Monoclinic Pd4Al3Ga3 from first principles

Pd4Al3Ga3 was modelled from Pd2Al3 (P-3m1) by making a 2 + 2 superlattice of Al and Ga (11-20) planes, then rearranging the Ga and Al atoms into a pattern of space group Pc.

Method
r2SCAN: meta-GGA DFT (VASP), gave the structure
PET-OMAD-S: machine-learned potential, relaxed for itself

Computing times, on virtual CPUs of a shared Intel Xeon server
Method | k-points | One run
r2SCAN (VASP) | 6×4×4 | 3 min on 16 CPUs
PET-OMAD-S | n/a | under 1 s on 1 CPU
One run is the wall time to compute the 20-atom cell from scratch, at fixed geometry with those k-points, plus any analysis of its bands, orbitals and charges, which differs between methods.

The density of states is a broadened average over interpolated bands, and can be 20% or more from the value at the Fermi level itself. The k-mesh alone can make changes of about 3% in the density of states, so its trend here is hardly resolved.

Structure
The crystal is monoclinic (Pc). Its primitive cell in extended XYZ format, in Å:
20
Lattice="5.2019 0.0024 0 0.0018 7.2951 0.004 0 -0.0046 8.4359" pbc="T T T"
Ga 5.188 0.002 8.42
Ga 5.202 7.291 4.217
Ga 5.189 3.653 2.106
Ga 5.201 3.643 6.314
Ga 1.884 4.862 8.429
Ga 1.883 1.217 2.098
Al 1.837 4.863 4.21
Al 1.837 1.214 6.317
Al 3.354 2.43 8.423
Al 3.348 2.427 4.211
Al 3.355 6.081 2.106
Al 3.349 6.073 6.318
Pd 4.399 4.865 8.427
Pd 4.348 4.862 4.212
Pd 4.398 1.221 2.1
Pd 4.348 1.213 6.315
Pd 0.83 2.42 8.415
Pd 0.829 2.434 4.22
Pd 0.831 6.071 2.114
Pd 0.83 6.08 6.309

Properties
Property | r2SCAN | PET-OMAD-S
Formation energy (eV/atom) | −0.674 | −0.667
Volume per atom (Å³) | 16.01 | 15.88
Bulk modulus (GPa) | n/a | 126
Density of states within 0.4 eV of E_F (states/eV per atom) | 0.24 | n/a

It has no band gap in r2SCAN, and the states at the Fermi level are mainly Pd d and Pd p.

Stability
At 0 K, PET-OMAD-S finds no imaginary vibration in a supercell of 40 atoms. In r2SCAN another ordering, of space group P2/c, lies 6 meV/atom lower.